MgMnTeO6 (P312)

The starting structure is a calculated one, made by putting other elements into a structure from the Materials Project or the Crystallography Open Database and relaxing it with the learned potential PET-OMat.

How was it computed?
PBEsol: plane-wave DFT (VASP), gave the structure
HSE06: hybrid DFT (VASP), at the PBEsol geometry

Computing times, on virtual CPUs of a shared Intel Xeon server
Method | k-points | One run
PBEsol (VASP) | 6×6×6 | not given
r2SCAN (VASP) | 6×6×6 | not given
mTASK (VASP) | 6×6×6 | not given
DD-r2SCANH (VASP) | 4×4×3 | not given
HSE06 (VASP) | 4×4×3 | not given
HSE06+BSE (VASP) | 6×6×6 | not given
PBEsol+DMFT (w2dynamics) | 10×10×10 | 8.9 min on 8 CPUs
One run is the wall time to compute the 9-atom cell from scratch, at fixed geometry with those k-points, plus any analysis of its bands, orbitals and charges, which differs between methods. One run of DD-r2SCANH (VASP) leaves out the run for its permittivity. The time of a method with +BSE in its name includes its semilocal bands and screening, but not the run whose gap it borrows. DMFT's k-points and times are for primitive cells, which can have fewer atoms, and one run covers its bands and all the iterations of its loop.

Spin-orbit coupling is left out of the properties listed below, though the crystal holds Te. The formation energy's elemental references include antiferromagnetic fcc Mn. Bulk MgMnTeO6 was computed with parallel spins. At its relaxed geometry under PBEsol, the lower of two antiparallel starts ends about 20 meV per magnetic atom lower, so the moment, gap and stability given are not the ground state's.

What does the calculation predict?
Method | Band gap (eV) | Formation energy (eV/atom) | Spin moment per atom (μB) | Volume per atom (Å³)
PBEsol | 1.06 | −1.757 | 0.33 | 10.77
HSE06 | 3.75 | n/a | 0.33 | n/a

In PBEsol the valence edge is mainly O p and Mn d; the conduction edge is mainly Mn d. Dynamical mean-field theory (PBEsol+DMFT in w2dynamics; U = 6.8 eV and J = 0.76 eV on Mn d; a static U of 8 eV on O p and 2 eV on Te p) describes the paramagnet at 600 K. Such results depend on U and J, and a gap is typically 0.6 eV off. The paramagnet is an insulator, whose states are 44% Mn d just below the gap and 79% just above. It has a gap of about 2.6 eV and unscreened d moments of up to 3.0 μB. Excitons were added by the Bethe-Salpeter equation (HSE06+BSE, in VASP), on r2SCAN bands moved rigidly to the gap of HSE06. In tests, such excitons' binding energies lay 10 to 90% above those of published calculations. The ions are held still. In a polar crystal their screening weakens the real binding, at times severalfold if it is well under 1 eV. In a magnet the binding energy is rough, and excitons that flip a spin are left out. HSE06's gap is often 1 to 3 eV too narrow in a wide-gap crystal, and about 1 eV in a thin film, which puts the excitons too low by as much, and an index up to 15% too high. In HSE06+BSE, the lowest direct exciton's binding energy is 1.68 eV and the lowest bright exciton's energy is 3.43 eV. The binding energy counts from the smallest direct gap, and that exciton is dark or weak.

What is known of its stability?
At 0 K, PBEsol finds no imaginary vibration at the zone centre.

Where are the atoms?
The crystal is trigonal (P312). Its primitive cell in JSON:
{"lattice_angstrom": [[4.972, 0.0, 0.0], [-2.486, 4.3059, 0.0], [0.0, 0.0, 4.5279]], "species": ["O", "O", "O", "O", "O", "O", "Mg", "Mn", "Te"], "fractional": [[0.0072, 0.3596, 0.7314], [0.6404, 0.6476, 0.7314], [0.3524, 0.9928, 0.7314], [0.6404, 0.9928, 0.2686], [0.3524, 0.3596, 0.2686], [0.0072, 0.6476, 0.2686], [0.0, 0.0, 0.0], [0.3333, 0.6667, 0.5], [0.6667, 0.3333, 0.5]]}